Computed properties of Pb2Lu2ZnW2O12 (R-3)

Pb2Lu2ZnW2O12 was built from Ba2La2ZnW2O12 (R-3) by replacing Ba by Pb, then replacing La by Lu.

VASP relaxed the cell in PBEsol, with PBE PAW potentials (O, Zn, Lu, W_sv, Pb_d), a 520 eV cutoff, Gaussian smearing of 0.02 eV, at least 30 steps in each loop of a response to a field. That geometry also served for the hybrid HSE06 (VASP). A copy was also relaxed with the machine-learned potential MACE-MPA-0+D3(BJ).

Computing times, on virtual CPUs of a shared Intel Xeon server
Method | k-points | One run
PBEsol (VASP) | 4×4×4 | 2.2 min on 6 CPUs
r2SCAN (VASP) | 4×4×4 | 5.4 min on 6 CPUs
OFR2 (VASP) | 4×4×4 | 2.9 min on 6 CPUs
HSE12s (VASP) | 2×2×2 | 6.3 min on 16 CPUs
HSE06 (VASP) | 2×2×2 | 5.8 min on 16 CPUs
HSE06+BSE (VASP) | 5×5×5 | 67 min on 16 CPUs
MACE-MPA-0+D3(BJ) | n/a | 1.1 s on 1 CPU
One run is the wall time to compute the 19-atom cell from scratch, at fixed geometry with those k-points, plus any analysis of its bands, orbitals and charges, which differs between methods. The time of a method with +BSE in its name includes its semilocal bands and screening, but not the run whose gap it borrows.

Spin-orbit coupling is left out of the properties listed below, though the crystal holds Pb and W.

Trigonal, R-3 (No. 148, hexagonal axes), with a = 5.557 Å, c = 26.382 Å
O 18f (0.4309, 0.0005, 0.1169), 18f (0.2894, 0.3731, 0.0351)
Zn 3a (0, 0, 0)
Pb 6c (0, 0, 0.1439)
Lu 6c (0, 0, 0.2952)
W 6c (0, 0, 0.4167)

Zn has 6 O at 2.10 Å; Pb has 6 O at 2.50 to 2.53 Å; W has 6 O at 1.87 to 1.99 Å.

At 0 K, MACE-MPA-0+D3(BJ) finds no imaginary vibration in a supercell of 76 atoms.

Property | Method and value
Band gap (eV) | PBEsol gives 2.48, HSE06 gives 3.70
Formation energy (eV/atom) | PBEsol gives −2.296
Volume per atom (Å³) | PBEsol gives 12.38, MACE-MPA-0+D3(BJ) gives 12.65
Bulk modulus (GPa) | MACE-MPA-0+D3(BJ) gives 123
Harmonic-mean electron mass (m_e) | PBEsol gives 1.427
Harmonic-mean hole mass (m_e) | PBEsol gives 0.97

In PBEsol the gap is direct; the valence edge is mainly O p; the conduction edge is mainly W d.